Magnetic moments of GdMn3Pb2 (P6/mmm)

The starting structure is that of YCo3Ga2 (P6/mmm), with Y replaced by Gd, Ga replaced by Pb, and Co replaced by Mn.

Method
VASP relaxed the atoms and the lattice in PBE+U, with PBE PAW potentials (Mn_pv, Gd, Pb_d), a 520 eV cutoff, Gaussian smearing of 0.1 eV, U = 6 eV on Gd f and 3×3×6 k-points along the computed cell's own vectors. The spins are collinear and spin–orbit coupling is left out, so no moment has an orbital part. An atom's moment is the part within a sphere round it, so the atoms' moments needn't add up to the cell's. In a test, such moments on V to Ni lay typically 0.2 to 0.4 μB from measured ordered moments. In a test, a search of spin orders like the one below ended with antiparallel spins for three in four known antiferromagnets, and with parallel ones for seven in eight ferromagnets.

Computing times, on virtual CPUs of a shared server
Method | k-points | Work | Runs | Total CPU time
PBE+U (VASP) | 3×3×6 | 1 cell of 18 atoms, relaxed | 15 | 54 h
A total includes any relaxation, mostly from another method's geometry, and further runs for band edges, spin states, other properties or references, whose cells and meshes can differ.

A machine-learned potential finds that the relaxed structure, once disturbed, distorts and gains about 6 meV per atom or more. The PBE+U formation energy is against the pure elements, each relaxed by the same method, and has no fitted corrections. In a test on known compounds, such values lay typically 0.05 eV per atom from measured enthalpies, and over 0.18 in one case of ten.

Results
Property | Method and value
Net spin moment of the 18-atom cell | PBE+U gives 13.55 μB
Formation energy | PBE+U gives 0.260 eV/atom
Volume | PBE+U gives 21.64 Å³ per atom

In PBE+U the state given has antiparallel spins that don't cancel, and no gap or one of under 0.1 eV. Its spins started with sizes of 4 μB on Mn and 7 μB on Gd. The crystal was first relaxed from a start with the spin of Gd opposed to those of the 3d metals, and two other patterns of signs were then tried at that geometry. The lower lay 12 meV per atom of Gd or Mn below the first state, so it was relaxed in its turn and is the one given. The first had antiparallel spins that don't cancel, with a net moment of 5.98 μB for this cell. An order that wasn't tried may lie lower. The relaxation kept the symmetry of the atoms and their starting spins. Any distortions of under 0.02 Å were then averaged out.

As the formation energy is positive, the crystal is unstable against its elements in this method.

Structure
The crystal is hexagonal (P6/mmm). Its 18-atom cell in extended XYZ format, in Å:
18
Lattice="9.968 0 0 -4.984 8.6325 0 0 0 4.5265" pbc="T T T"
Mn -2.492 4.316 0
Mn 4.984 0 0
Mn 2.492 4.316 0
Mn 2.785 1.608 0
Mn 0 3.215 0
Mn -2.199 7.025 0
Mn 7.183 1.608 0
Mn 4.984 5.417 0
Mn 2.199 7.025 0
Gd 0 0 0
Gd 4.984 2.878 2.263
Gd 0 5.755 2.263
Pb -3.401 5.891 2.263
Pb 3.165 0 2.263
Pb 3.401 5.891 2.263
Pb 1.583 2.741 2.263
Pb 6.803 0 2.263
Pb -1.583 2.741 2.263

Spin moments in μB, in the same order of atoms:
PBE+U: 3.51 3.51 3.51 −3.26 −3.26 −3.26 −3.26 −3.26 −3.26 7.16 6.95 6.95 0.04 0.04 0.04 0.04 0.04 0.04